Relaxed structures: YRu3AlSn

In YRu3AlSn, one Al atom in 6 was replaced by Ga or Cd. All runs used one cell of 36 atoms, in which the atoms and the lattice relaxed.

YRu3AlSn (P-6m2), relaxed in r2SCAN:
{"group": "P-6m2", "cell": {"a": 5.582, "c": 4.034}, "sites": [["Al", "1a", 0, 0, 0], ["Ru", "3k", 0.1595, 0.319, 0.5], ["Sn", "1c", "1/3", "2/3", 0], ["Y", "1e", "2/3", "1/3", 0]]}

Ga substituting for Al in YRu3AlSn (P-6m2), 1 in 6, relaxed in r2SCAN:
{"group": "R32", "cell": {"a": 9.668, "c": 24.206}, "sites": [["Al", "3b", 0, 0, 0.5], ["Al", "6c", 0, 0, 0.1662], ["Al", "6c", 0, 0, 0.3333], ["Ga", "3a", 0, 0, 0], ["Ru", "18f", 0.0004, 0.1603, 0.9169], ["Ru", "18f", 0.0007, 0.1595, 0.5832], ["Ru", "18f", 0.0012, 0.1598, 0.7501], ["Sn", "9d", 0, 0.3365, 0], ["Sn", "9e", 0, 0.3336, 0.5], ["Y", "9d", 0, 0.6693, 0], ["Y", "9e", 0, 0.6667, 0.5]]}

Ga substituting for Al in YRu3AlSn (P-6m2), 1 in 6, relaxed in PBEsol:
{"group": "R32", "cell": {"a": 9.578, "c": 24.252}, "sites": [["Al", "3b", 0, 0, 0.5], ["Al", "6c", 0, 0, 0.1661], ["Al", "6c", 0, 0, 0.3333], ["Ga", "3a", 0, 0, 0], ["Ru", "18f", 0.0004, 0.1606, 0.917], ["Ru", "18f", 0.001, 0.1599, 0.5832], ["Ru", "18f", 0.0014, 0.16, 0.7502], ["Sn", "9d", 0, 0.3367, 0], ["Sn", "9e", 0, 0.3337, 0.5], ["Y", "9d", 0, 0.6697, 0], ["Y", "9e", 0, 0.6667, 0.5]]}

Cd substituting for Al in YRu3AlSn (P-6m2), 1 in 6, relaxed in r2SCAN:
{"group": "R32", "cell": {"a": 9.666, "c": 24.43}, "sites": [["Al", "3b", 0, 0, 0.5], ["Al", "6c", 0, 0, 0.1704], ["Al", "6c", 0, 0, 0.3311], ["Cd", "3a", 0, 0, 0], ["Ru", "18f", 0.0008, 0.1636, 0.2507], ["Ru", "18f", 0.006, 0.1608, 0.4146], ["Ru", "18f", 0.0065, 0.1627, 0.9115], ["Sn", "9d", 0, 0.3226, 0], ["Sn", "9e", 0, 0.3224, 0.5], ["Y", "9d", 0, 0.6563, 0], ["Y", "9e", 0, 0.6585, 0.5]]}

Cd substituting for Al in YRu3AlSn (P-6m2), 1 in 6, relaxed in PBEsol:
{"group": "R32", "cell": {"a": 9.573, "c": 24.47}, "sites": [["Al", "3b", 0, 0, 0.5], ["Al", "6c", 0, 0, 0.17], ["Al", "6c", 0, 0, 0.3313], ["Cd", "3a", 0, 0, 0], ["Ru", "18f", 0.0008, 0.1637, 0.2506], ["Ru", "18f", 0.011, 0.1636, 0.4148], ["Ru", "18f", 0.0117, 0.1655, 0.9119], ["Sn", "9d", 0, 0.3233, 0], ["Sn", "9e", 0, 0.323, 0.5], ["Y", "9d", 0, 0.658, 0], ["Y", "9e", 0, 0.6592, 0.5]]}
